Relaxed structures: Hf4Fe3Ir

In Hf4Fe3Ir, every Ir atom was replaced by Co, Rh or Pt. Each began in the structure of Hf4Fe3Ir, and the atoms and the lattice relaxed within its symmetry.

Hf4Fe3Ir (P4/mmm), spin-polarized, relaxed in HSE12s (our DFT code) (doubtful):
{"group": "P4/mmm", "cell": {"a": 3.36, "c": 12.822}, "sites": [["Fe", "1c", 0.5, 0.5, 0], ["Fe", "2h", 0.5, 0.5, 0.2468], ["Hf", "2g", 0, 0, 0.1258], ["Hf", "2g", 0, 0, 0.3778], ["Ir", "1d", 0.5, 0.5, 0.5]]}

Hf4Fe3Co (P4/mmm), spin-polarized, relaxed in HSE12s (our DFT code) (doubtful):
{"group": "P4/mmm", "cell": {"a": 3.239, "c": 13.51}, "sites": [["Co", "1d", 0.5, 0.5, 0.5], ["Fe", "1c", 0.5, 0.5, 0], ["Fe", "2h", 0.5, 0.5, 0.2546], ["Hf", "2g", 0, 0, 0.1271], ["Hf", "2g", 0, 0, 0.381]]}

Hf4Fe3Rh (P4/mmm), spin-polarized, relaxed in r2SCAN (our DFT code):
{"group": "P4/mmm", "cell": {"a": 3.168, "c": 12.705}, "sites": [["Fe", "1c", 0.5, 0.5, 0], ["Fe", "2h", 0.5, 0.5, 0.2501], ["Hf", "2g", 0, 0, 0.1224], ["Hf", "2g", 0, 0, 0.3667], ["Rh", "1d", 0.5, 0.5, 0.5]]}

Hf4Fe3Rh (P4/mmm), spin-polarized, relaxed in HSE06 (our DFT code) (doubtful):
{"group": "P4/mmm", "cell": {"a": 3.211, "c": 13.379}, "sites": [["Fe", "1c", 0.5, 0.5, 0], ["Fe", "2h", 0.5, 0.5, 0.2544], ["Hf", "2g", 0, 0, 0.1268], ["Hf", "2g", 0, 0, 0.3748], ["Rh", "1d", 0.5, 0.5, 0.5]]}

Hf4Fe3Rh (P4/mmm), spin-polarized, relaxed in HSE12s (our DFT code) (doubtful):
{"group": "P4/mmm", "cell": {"a": 3.236, "c": 13.559}, "sites": [["Fe", "1c", 0.5, 0.5, 0], ["Fe", "2h", 0.5, 0.5, 0.2543], ["Hf", "2g", 0, 0, 0.1269], ["Hf", "2g", 0, 0, 0.3773], ["Rh", "1d", 0.5, 0.5, 0.5]]}

Hf4Fe3Pt (P4/mmm), relaxed in LDA (VASP):
{"group": "P4/mmm", "cell": {"a": 3.042, "c": 13.079}, "sites": [["Fe", "1c", 0.5, 0.5, 0], ["Fe", "2h", 0.5, 0.5, 0.238], ["Hf", "2g", 0, 0, 0.1183], ["Hf", "2g", 0, 0, 0.357], ["Pt", "1d", 0.5, 0.5, 0.5]]}

Hf4Fe3Pt (P4/mmm), relaxed in r2SCAN (our DFT code):
{"group": "P4/mmm", "cell": {"a": 3.099, "c": 13.283}, "sites": [["Fe", "1c", 0.5, 0.5, 0], ["Fe", "2h", 0.5, 0.5, 0.2384], ["Hf", "2g", 0, 0, 0.1185], ["Hf", "2g", 0, 0, 0.3582], ["Pt", "1d", 0.5, 0.5, 0.5]]}

Hf4Fe3Pt (P4/mmm), relaxed in HSE06 (our DFT code):
{"group": "P4/mmm", "cell": {"a": 3.114, "c": 13.276}, "sites": [["Fe", "1c", 0.5, 0.5, 0], ["Fe", "2h", 0.5, 0.5, 0.238], ["Hf", "2g", 0, 0, 0.1186], ["Hf", "2g", 0, 0, 0.3583], ["Pt", "1d", 0.5, 0.5, 0.5]]}

Hf4Fe3Pt (P4/mmm), relaxed in HSE12s (our DFT code):
{"group": "P4/mmm", "cell": {"a": 3.142, "c": 13.164}, "sites": [["Fe", "1c", 0.5, 0.5, 0], ["Fe", "2h", 0.5, 0.5, 0.2391], ["Hf", "2g", 0, 0, 0.1194], ["Hf", "2g", 0, 0, 0.3605], ["Pt", "1d", 0.5, 0.5, 0.5]]}
